Trigonal Zr2Mo2CrC5 from first principles

Zr2Mo2CrC5 was derived from Ti2Mo2CrC5 (R3m; itself made from Ta4WC5 by substitution) by replacing Ti by Zr.

How was it computed?
We optimised the atoms and lattice with plane-wave PBEsol, keeping the symmetry. We then ran the hybrid HSE06 on the result.

Computing times, on virtual CPUs of a shared AMD EPYC server
Method | k-points | One run
PBEsol | 11×11×11 | 2.3 min on 2 CPUs
r2SCAN | 11×11×11 | 2 min on 2 CPUs
HISS | 10×10×10 | 3.6 min on 16 CPUs
HSE06 | 10×10×10 | 1.9 min on 16 CPUs
PBEsol+DMFT (w2dynamics) | 12×12×12 | not given
One run is the wall time to compute the 10-atom cell from scratch, at fixed geometry with those k-points, plus any analysis of its bands, orbitals and charges, which differs between methods. DMFT's k-points and times are for primitive cells, which can have fewer atoms, and one run covers its bands and all the iterations of its loop.

The formation energy's elemental references include diamond-cubic C. HSE06 tends to make a metal's bands too wide and its moments too large, so a GGA is often nearer to measurement. Bulk Zr2Mo2CrC5 was computed with parallel spins. At its relaxed geometry under PBEsol, the lower of two antiparallel starts ends within 15 meV per magnetic atom, so the true order is left open.

Where are the atoms?
The crystal is trigonal (R3m). Its primitive cell in JSON:
{"lattice_angstrom": [[3.1397, 0.0, 0.0], [-1.5699, -2.7191, 0.0], [0.0, 1.8127, -12.5393]], "species": ["C", "C", "C", "C", "C", "Zr", "Zr", "Cr", "Mo", "Mo"], "fractional": [[0.4055, 0.811, 0.2165], [0.9983, 0.9967, 0.995], [0.6, 0.2001, 0.8001], [0.8036, 0.6073, 0.4109], [0.1934, 0.3867, 0.5801], [0.8961, 0.7921, 0.6882], [0.7015, 0.4031, 0.1046], [0.4973, 0.9945, 0.4918], [0.2994, 0.5988, 0.8982], [0.1049, 0.2097, 0.3146]]}

What is known of its stability?
At 0 K, the machine-learned potential PET-OMat-S finds it unstable, with imaginary vibration in a supercell of 40 atoms (down to 95i cm⁻¹).

What does the calculation predict?
Property | PBEsol | HSE06
Formation energy (eV/atom) | −0.338 | n/a
Spin moment per atom (μB) | 0.18 | 0.20
Volume per atom (Å³) | 10.71 | n/a

It has no band gap in PBEsol, and the states at the Fermi level are mainly Mo d and Cr d. It has none in HISS or HSE06 either. Dynamical mean-field theory (PBEsol+DMFT in w2dynamics; U = 4.5 eV and J = 0.7 eV on Cr d; U = 3.2 eV and J = 0.53 eV on Mo d) describes the paramagnet at 600 K. Such results depend on U and J. The paramagnet is a metal whose quasiparticles are damped, so its mass enhancement is rough. It has a mass enhancement of 2.1 and unscreened d moments of up to 1.3 μB.